Computed properties of HfPt3Zn2 (P4/mmm)

This crystal was modelled from VPt3Zn2 (P4/mmm) by replacing V by Hf.

We optimised the atoms and lattice with plane-wave PBEsol in VASP, keeping the symmetry. For comparison we relaxed it with the machine-learned potential PET-MAD-S 1.6, r2SCAN (VASP) and r2SCAN-L (VASP).

Computing times, on virtual CPUs of a shared AMD EPYC server
Method | k-points | One run
PBEsol (VASP) | 14×14×4 | 3.9 min on 1 CPU
r2SCAN (VASP) | 14×14×4 | 2.6 min on 6 CPUs
r2SCAN-L (VASP) | 14×14×4 | 5 min on 2 CPUs
PET-MAD-S 1.6 | n/a | under 1 s on 1 CPU
One run is the wall time to compute the 6-atom cell from scratch, at fixed geometry with those k-points, plus any analysis of its bands, orbitals and charges, which differs between methods.

A machine-learned potential finds that this structure, once disturbed, distorts and gains at least 17 meV per atom. r2SCAN-L is an orbital-free form of r2SCAN, which takes the density's Laplacian in place of the kinetic energy density. The density of states is a broadened average over interpolated bands, and can be 20% or more from the value at the Fermi level itself.

Property | Method and value
Formation energy (eV/atom) | PBEsol gives −0.714, PET-MAD-S 1.6 gives −0.801, r2SCAN gives −0.778
Volume per atom (Å³) | PBEsol gives 15.03, PET-MAD-S 1.6 gives 15.43, r2SCAN gives 15.44, r2SCAN-L gives 15.78
Density of states at E_F (states/eV per atom) | PBEsol gives 0.46, r2SCAN gives 0.46, r2SCAN-L gives 0.49

It has no band gap in PBEsol, and the states at the Fermi level are mainly Pt d and Hf d.

At 0 K, PET-MAD-S 1.6 finds it unstable against strain.

The crystal is tetragonal (P4/mmm). Its primitive cell in extended XYZ format, in Å:
6
Lattice="-2.934 0 0 0 -2.934 0 0 0 10.4751" pbc="T T T"
Hf 0 0 0
Zn 0 0 3.611
Zn 0 0 6.864
Pt -1.467 -1.467 5.238
Pt -1.467 -1.467 1.933
Pt -1.467 -1.467 8.542